Relaxed structures: Fe3CoPdNi

Films of Fe3CoPdNi with (010) faces were cut to different thicknesses. Each has the bulk's composition, and bare surfaces. Indices refer to the conventional cell of the ordered crystal (Cm). The in-plane lattice was held at the bulk's, and all atoms relaxed.

The (010) surface of Fe3CoPdNi (Cm), 3.6 Å film, spin-polarized, relaxed in PBEsol:
12
Lattice="5.0862 0.0001 0 -2.4082 7.6103 0 0 0 14.8029" pbc="T T F"
Pd -1.147 6.422 6.29
Fe 3.828 3.72 6.541
Fe 1.274 1.4 6.58
Fe 1.413 6.261 6.555
Co 3.926 1.219 6.692
Ni 1.283 3.809 6.661
Ni 2.487 0.004 8.142
Co 2.722 5.024 8.111
Fe 2.617 2.456 8.248
Fe 0.07 5.205 8.223
Fe 2.624 7.525 8.262
Pd 0.057 2.616 8.513

The (010) surface of Fe3CoPdNi (Cm), 5.4 Å film, spin-polarized, relaxed in PBEsol:
18
Lattice="5.0862 0.0001 0 -2.4082 7.6103 0 0 0 16.6057" pbc="T T F"
Pd -0.933 6.344 6.358
Fe 1.342 1.347 6.526
Fe 3.603 3.738 6.51
Co 3.742 1.166 6.573
Ni 1.177 3.905 6.59
Fe 1.611 6.33 6.631
Ni 2.637 0.004 8.303
Pd -0.101 2.541 8.303
Fe 2.449 2.535 8.303
Co 2.718 5.036 8.303
Fe 0.107 5.128 8.303
Fe -2.25 7.588 8.303
Co 3.742 1.166 10.032
Ni 1.177 3.905 10.016
Fe 1.611 6.33 9.975
Fe 1.342 1.347 10.08
Fe 3.603 3.738 10.095
Pd -0.933 6.344 10.248

The (010) surface of Fe3CoPdNi (Cm), 7.2 Å film, spin-polarized, relaxed in PBEsol:
24
Lattice="5.0862 0.0001 0 -2.4082 7.6103 0 0 0 18.4086" pbc="T T F"
Pd -1.099 6.371 6.413
Fe 1.494 1.352 6.533
Co 3.861 1.177 6.568
Fe 3.651 3.761 6.554
Ni 1.244 3.869 6.565
Fe 1.441 6.32 6.637
Ni 2.553 0.031 8.305
Pd 0.032 2.53 8.278
Fe 2.571 2.543 8.326
Co 2.628 5.036 8.298
Fe 0.095 5.09 8.303
Fe 2.683 7.584 8.294
Co 3.832 1.231 10.11
Fe 1.299 1.285 10.105
Ni 1.349 3.836 10.103
Fe 3.887 3.779 10.115
Pd -1.173 6.335 10.131
Fe 1.367 6.348 10.083
Ni 2.448 0.064 11.844
Fe 2.645 2.514 11.772
Co 2.657 4.982 11.841
Fe 0.29 5.158 11.876
Fe 2.447 7.566 11.855
Pd 0.105 2.565 11.996
